Relaxed structures: TaNbCo4

In TaNbCo4, one Nb atom in 4 was replaced by V, Mo or W. All runs used one cell of 24 atoms, in which the atoms and the lattice relaxed.

Mo substituting for Nb in TaNbCo4 (F-43m), 1 in 4, spin-polarized, relaxed in PBEsol (VASP):
{"group": "P-43m", "cell": {"a": 6.625}, "sites": [["Co", "4e", 0.3759, 0.3759, 0.3759], ["Co", "12i", 0.1249, 0.1249, 0.3745], ["Mo", "1a", 0, 0, 0], ["Nb", "3c", 0, 0.5, 0.5], ["Ta", "4e", 0.2445, 0.2445, 0.7555]]}

W substituting for Nb in TaNbCo4 (F-43m), 1 in 4, spin-polarized, relaxed in PBEsol (VASP):
{"group": "P-43m", "cell": {"a": 6.626}, "sites": [["Co", "4e", 0.3757, 0.3757, 0.3757], ["Co", "12i", 0.1244, 0.1244, 0.3735], ["Nb", "3c", 0, 0.5, 0.5], ["Ta", "4e", 0.2463, 0.2463, 0.7537], ["W", "1a", 0, 0, 0]]}
